Relaxed structures: Co2NiCu2

Biaxial strain was applied to Co2NiCu2 in the (010) plane. Positive strain is tensile. Indices refer to the conventional cell of the ordered crystal (Imm2). The atoms and the rest of the lattice relaxed, so that the only stress is the imposed one.

Co2NiCu2 (Imm2), -0.5% biaxial strain in the (010) plane, spin-polarized, relaxed in PBEsol (VASP):
{"group": "Imm2", "cell": {"a": 2.438, "b": 3.612, "c": 12.178}, "sites": [["Co", "2a", 0, 0, 0.4006], ["Co", "2a", 0, 0, 0.5982], ["Cu", "2a", 0, 0, 0.2002], ["Cu", "2a", 0, 0, 0.9999], ["Ni", "2a", 0, 0, 0.8011]]}

Co2NiCu2 (Imm2), +0.5% biaxial strain in the (010) plane, spin-polarized, relaxed in PBEsol (VASP):
{"group": "Imm2", "cell": {"a": 2.462, "b": 3.565, "c": 12.3}, "sites": [["Co", "2a", 0, 0, 0.4004], ["Co", "2a", 0, 0, 0.5981], ["Cu", "2a", 0, 0, 0.2002], ["Cu", "2a", 0, 0, 0.9998], ["Ni", "2a", 0, 0, 0.8015]]}

Co2NiCu2 (Imm2), +1% biaxial strain in the (010) plane, spin-polarized, relaxed in PBEsol (VASP):
{"group": "Imm2", "cell": {"a": 2.475, "b": 3.542, "c": 12.362}, "sites": [["Co", "2a", 0, 0, 0.4003], ["Co", "2a", 0, 0, 0.598], ["Cu", "2a", 0, 0, 0.2002], ["Cu", "2a", 0, 0, 0.9998], ["Ni", "2a", 0, 0, 0.8017]]}

Co2NiCu2 (Imm2), +1% biaxial strain in the (010) plane, other dimensions held, spin-polarized, relaxed in PBEsol (VASP):
{"group": "Imm2", "cell": {"a": 2.475, "b": 3.589, "c": 12.362}, "sites": [["Co", "2a", 0, 0, 0.4004], ["Co", "2a", 0, 0, 0.598], ["Cu", "2a", 0, 0, 0.2002], ["Cu", "2a", 0, 0, 0.9998], ["Ni", "2a", 0, 0, 0.8016]]}
